Relaxed structures: BaS2

In BaS2, one S atom in 16 was replaced by Se or Te. All runs used one cell of 24 atoms, in which the atoms and the lattice relaxed.

Se substituting for S in BaS2 (C2/c), 1 in 16, relaxed in r2SCAN (VASP):
24
Lattice="-5.0928 -0.0002 -7.991 0.0207 -9.5841 -0.013 -4.2818 -4.7722 8.0029" pbc="T T T"
Ba -6.139 -4.079 -5.984
S -3.963 -5.488 -4.165
Se -3.915 -0.657 -4.216
S -5.845 -11.301 -3.829
S -5.798 -6.465 -3.827
Ba -3.597 -7.825 -1.982
Ba -8.302 -5.463 -1.986
Ba -3.623 -3.088 -1.984
S -6.093 -8.884 -0.18
S -1.402 -6.459 -0.169
S -1.439 -1.676 -0.16
S -6.121 -4.078 -0.144
S -3.258 -10.284 0.147
S -7.934 -12.674 0.16
S -7.918 -7.889 0.163
S -3.228 -5.474 0.179
Ba -5.756 -11.295 2.004
Ba -1.108 -8.866 1.969
Ba -5.689 -6.528 1.97
S -3.585 -3.099 3.824
S -3.556 -7.889 3.85
S -5.389 -13.679 4.183
S -5.393 -8.87 4.171
Ba -3.195 -10.265 5.988

Se substituting for S in BaS2 (C2/c), 1 in 16, relaxed in PBEsol (VASP):
24
Lattice="-4.9575 0.001 -7.9353 0.0277 -9.4174 -0.0163 -4.1635 -4.683 7.9449" pbc="T T T"
Ba -5.974 -4.019 -5.943
Se -3.776 -0.61 -4.199
S -3.83 -5.37 -4.144
S -5.702 -11.115 -3.81
S -5.662 -6.367 -3.799
Ba -3.495 -7.666 -1.971
Ba -8.073 -5.35 -1.971
Ba -3.527 -3.01 -1.978
S -5.898 -8.748 -0.186
S -1.335 -6.359 -0.171
S -1.381 -1.66 -0.162
S -5.932 -4.02 -0.145
S -3.193 -10.085 0.143
S -7.736 -12.433 0.16
S -7.72 -7.734 0.163
S -3.158 -5.351 0.174
Ba -1.077 -8.724 1.95
Ba -5.597 -11.114 1.99
Ba -5.526 -6.433 1.951
S -3.432 -7.732 3.822
S -3.467 -3.028 3.795
S -5.268 -8.73 4.146
S -5.261 -13.467 4.164
Ba -3.099 -10.069 5.94

Te substituting for S in BaS2 (C2/c), 1 in 16, relaxed in r2SCAN (VASP):
24
Lattice="-5.1325 -0.0005 -8.0173 0.0426 -9.6318 -0.0271 -4.3066 -4.7747 8.024" pbc="T T T"
Ba -6.145 -4.054 -5.996
Te -3.89 -0.617 -4.318
S -3.984 -5.499 -4.179
S -5.944 -11.405 -3.84
S -5.828 -6.463 -3.844
Ba -3.6 -7.79 -1.97
Ba -8.358 -5.473 -1.986
Ba -3.665 -3.124 -1.957
S -6.106 -8.945 -0.224
S -1.376 -6.453 -0.181
S -6.178 -4.096 -0.112
S -1.476 -1.653 -0.147
S -7.97 -12.724 0.134
S -3.289 -10.323 0.114
S -7.921 -7.936 0.136
S -3.196 -5.474 0.202
Ba -1.195 -8.842 1.922
Ba -5.623 -6.627 1.914
Ba -5.798 -11.356 2.008
S -3.632 -3.116 3.821
S -3.57 -7.927 3.891
S -5.415 -8.906 4.182
S -5.448 -4.13 4.234
Ba -3.192 -10.32 5.98

Te substituting for S in BaS2 (C2/c), 1 in 16, relaxed in PBEsol (VASP):
24
Lattice="-5.0125 -0.005 -7.9557 0.0404 -9.4605 -0.0315 -4.1888 -4.6863 7.9488" pbc="T T T"
Ba -5.999 -3.999 -5.959
Te -3.761 -0.571 -4.305
S -3.867 -5.383 -4.163
S -5.821 -11.214 -3.834
S -5.705 -6.369 -3.818
Ba -8.116 -10.128 -2.03
Ba -3.506 -7.631 -1.966
Ba -8.145 -5.364 -1.974
Ba -3.587 -3.044 -1.96
S -5.926 -8.815 -0.245
S -1.32 -6.355 -0.185
S -1.432 -1.634 -0.16
S -6.007 -4.044 -0.116
S -7.798 -12.487 0.139
S -3.246 -10.119 0.103
S -7.733 -7.784 0.13
S -3.133 -5.348 0.19
Ba -1.178 -8.703 1.899
Ba -5.467 -6.543 1.882
Ba -5.65 -11.176 1.984
S -3.502 -3.038 3.788
S -3.46 -7.771 3.863
S -5.304 -8.767 4.152
S -5.32 -4.08 4.202
